Relaxed structures: Sn

The crystal structure of Sn was changed from diamond to bcc, β-tin or hcp. The composition was held, and the atoms and the lattice relaxed within each structure's symmetry.

Sn (Fd-3m), relaxed in r2SCAN (our DFT code):
{"group": "Fd-3m", "origin": 2, "cell": {"a": 6.566}, "sites": [["Sn", "8a", 0.125, 0.125, 0.125]]}

Sn (Fd-3m), relaxed in MS0 (VASP):
{"group": "Fd-3m", "origin": 2, "cell": {"a": 6.537}, "sites": [["Sn", "8a", 0.125, 0.125, 0.125]]}

Sn (Im-3m), unstable to distortion according to a learned potential, relaxed in MS0 (VASP):
{"group": "Im-3m", "cell": {"a": 3.719}, "sites": [["Sn", "2a", 0, 0, 0]]}

Sn (I41/amd), relaxed in MS0 (VASP):
{"group": "I4_1/amd", "origin": 2, "cell": {"a": 5.817, "c": 3.175}, "sites": [["Sn", "4a", 0, 0.25, 0.875]]}

Sn (P63/mmc), relaxed in r2SCAN (our DFT code):
{"group": "P6_3/mmc", "cell": {"a": 3.382, "c": 5.434}, "sites": [["Sn", "2c", "1/3", "2/3", 0.25]]}

Sn (P63/mmc), relaxed in MS0 (VASP):
{"group": "P6_3/mmc", "cell": {"a": 3.351, "c": 5.354}, "sites": [["Sn", "2c", "1/3", "2/3", 0.25]]}
